Relaxed structures: FePd9Ag2

One point defect at a time was put into FePd9Ag2: Pd vacancy (site 2 of 4); Fe-on-Ag antisite; Pd-on-Ag antisite. The perfect cell has 24 atoms. Its lattice was held, and the atoms relaxed.

FePd9Ag2 (P4/mmm), spin-polarized, relaxed in r2SCAN:
{"group": "P4/mmm", "cell": {"a": 3.94, "c": 11.667}, "sites": [["Ag", "2g", 0, 0, 0.3299], ["Fe", "1a", 0, 0, 0], ["Pd", "1c", 0.5, 0.5, 0], ["Pd", "2e", 0, 0.5, 0.5], ["Pd", "2h", 0.5, 0.5, 0.3285], ["Pd", "4i", 0, 0.5, 0.1572]]}

A neutral Pd vacancy (site 2 of 4) in FePd9Ag2 (P4/mmm), 24-atom cell, spin-polarized, relaxed in r2SCAN:
{"group": "Fmmm", "cell": {"a": 7.88, "b": 7.88, "c": 23.334}, "sites": [["Ag", "16n", 0.2413, 0, 0.0824], ["Fe", "8d", 0.25, 0, 0.25], ["Pd", "4b", 0, 0, 0.5], ["Pd", "8c", 0, 0.25, 0.25], ["Pd", "8e", 0.25, 0.25, 0], ["Pd", "8i", 0, 0, 0.1704], ["Pd", "8i", 0, 0, 0.3292], ["Pd", "16j", 0.25, 0.25, 0.1704], ["Pd", "16m", 0, 0.2456, 0.4157]]}

A neutral Pd vacancy (site 2 of 4) in FePd9Ag2 (P4/mmm), 24-atom cell, spin-polarized, relaxed in PBEsol:
{"group": "Fmmm", "cell": {"a": 7.803, "b": 7.803, "c": 23.134}, "sites": [["Ag", "16n", 0.2416, 0, 0.0825], ["Fe", "8d", 0.25, 0, 0.25], ["Pd", "4b", 0, 0, 0.5], ["Pd", "8c", 0, 0.25, 0.25], ["Pd", "8e", 0.25, 0.25, 0], ["Pd", "8i", 0, 0, 0.17], ["Pd", "8i", 0, 0, 0.3296], ["Pd", "16j", 0.25, 0.25, 0.17], ["Pd", "16m", 0, 0.2457, 0.416]]}

A neutral Fe-on-Ag antisite in FePd9Ag2 (P4/mmm), 24-atom cell, spin-polarized, relaxed in r2SCAN:
{"group": "I4mm", "cell": {"a": 5.572, "c": 23.334}, "sites": [["Ag", "2a", 0, 0, 0.335], ["Ag", "2a", 0, 0, 0.6649], ["Ag", "2a", 0, 0, 0.8334], ["Fe", "2a", 0, 0, 0.0011], ["Fe", "2a", 0, 0, 0.1667], ["Fe", "2a", 0, 0, 0.4996], ["Pd", "4b", 0, 0.5, 0.0012], ["Pd", "4b", 0, 0.5, 0.1642], ["Pd", "4b", 0, 0.5, 0.3345], ["Pd", "8c", 0.2458, 0.2458, 0.2474], ["Pd", "8c", 0.246, 0.246, 0.0809], ["Pd", "8c", 0.2493, 0.2493, 0.9216]]}

A neutral Fe-on-Ag antisite in FePd9Ag2 (P4/mmm), 24-atom cell, spin-polarized, relaxed in PBEsol:
{"group": "I4mm", "cell": {"a": 5.517, "c": 23.134}, "sites": [["Ag", "2a", 0, 0, 0.3349], ["Ag", "2a", 0, 0, 0.6649], ["Ag", "2a", 0, 0, 0.8335], ["Fe", "2a", 0, 0, 0.0006], ["Fe", "2a", 0, 0, 0.1666], ["Fe", "2a", 0, 0, 0.4997], ["Pd", "4b", 0, 0.5, 0.0011], ["Pd", "4b", 0, 0.5, 0.1643], ["Pd", "4b", 0, 0.5, 0.3345], ["Pd", "8c", 0.246, 0.246, 0.2477], ["Pd", "8c", 0.2461, 0.2461, 0.081], ["Pd", "8c", 0.2495, 0.2495, 0.9213]]}

A neutral Pd-on-Ag antisite in FePd9Ag2 (P4/mmm), 24-atom cell, spin-polarized, relaxed in r2SCAN:
{"group": "I4mm", "cell": {"a": 5.572, "c": 23.334}, "sites": [["Ag", "2a", 0, 0, 0.3352], ["Ag", "2a", 0, 0, 0.665], ["Ag", "2a", 0, 0, 0.8343], ["Fe", "2a", 0, 0, 0.5006], ["Fe", "2a", 0, 0, 0.9997], ["Pd", "2a", 0, 0, 0.1647], ["Pd", "4b", 0, 0.5, 0.0005], ["Pd", "4b", 0, 0.5, 0.1642], ["Pd", "4b", 0, 0.5, 0.3353], ["Pd", "8c", 0.2484, 0.2484, 0.2493], ["Pd", "8c", 0.2486, 0.2486, 0.0794], ["Pd", "8c", 0.2498, 0.2498, 0.9215]]}

A neutral Pd-on-Ag antisite in FePd9Ag2 (P4/mmm), 24-atom cell, spin-polarized, relaxed in PBEsol:
{"group": "I4mm", "cell": {"a": 5.517, "c": 23.134}, "sites": [["Ag", "2a", 0, 0, 0.3352], ["Ag", "2a", 0, 0, 0.665], ["Ag", "2a", 0, 0, 0.8343], ["Fe", "2a", 0, 0, 0.5005], ["Fe", "2a", 0, 0, 0.9997], ["Pd", "2a", 0, 0, 0.165], ["Pd", "4b", 0, 0.5, 0.0005], ["Pd", "4b", 0, 0.5, 0.1644], ["Pd", "4b", 0, 0.5, 0.3352], ["Pd", "8c", 0.2485, 0.2485, 0.2493], ["Pd", "8c", 0.2486, 0.2486, 0.0796], ["Pd", "8c", 0.2499, 0.2499, 0.9212]]}
